Crystal record: In2GaAlSb2As2 (Pmm2)

This crystal was built from In2GaAlSb4 (Pmm2; itself made from InAlSb2 by substitution) by replacing 50% of the Sb by As in an ordered pattern.

How was it computed?
VASP relaxed the cell in PBEsol, with PBE PAW potentials (Al, Ga_d, As, In_d, Sb), a 450 eV cutoff, Gaussian smearing of 0.02 eV. That geometry also served for r2SCAN (GPAW). A copy was also relaxed with the machine-learned potential PET-OMat-S and RPBE (GPAW).

Computing times, on virtual CPUs of a shared server
Method | k-points | One run
PBEsol (VASP) | 5×3×4 | not given
RPBE (GPAW) | 5×3×4 | 3.5 min on 2 CPUs
r2SCAN (GPAW) | 5×3×4 | 4.1 min on 4 CPUs
PBE0 (VASP) | 3×2×2 | not given
PET-OMat-S | n/a | under 1 s on 1 CPU
One run is the wall time to compute the 8-atom cell from scratch, at fixed geometry with those k-points, plus any analysis of its bands, orbitals and charges, which differs between methods.

Where are the atoms?
The crystal is orthorhombic (Pmm2). Its primitive cell in POSCAR format:
In2GaAlSb2As2
1.0
4.2983 0 0
0 8.684 0
0 0 6.1052
Al Ga In As Sb
1 1 2 2 2
Direct
0 0.5 0.9801
0 0 0.9864
0.5 0.2488 0.5187
0.5 0.7512 0.5187
0.5 0 0.7689
0.5 0.5 0.7662
0 0.25 0.2305
0 0.75 0.2305

Al has 2 As at 2.51 and 2 Sb at 2.66 Å; In has 2 As at 2.65 and 2 Sb at 2.78 Å; Ga has 2 As at 2.53 and 2 Sb at 2.63 Å.

What does the calculation predict?
Property | PBEsol | PET-OMat-S | r2SCAN | RPBE
Band gap (eV) | 0.00 | n/a | 0.26 | 0.00
Formation energy (eV/atom) | −0.145 | −0.188 | n/a | n/a
Volume per atom (Å³) | 28.49 | 29.77 | n/a | 30.60
Bulk modulus (GPa) | 54 | 47 | n/a | n/a

It has no band gap in PBEsol.

What is known of its stability?
At 0 K, PBEsol finds no imaginary vibration at the zone centre, though local-orbital PBE in the program CP2K finds it unstable, with imaginary vibration at the zone centre (down to 82i cm⁻¹). Its PBEsol energy of mixing from In2GaAlSb4 and In2GaAlAs4 in the Pmm2 structure is +26 meV/atom.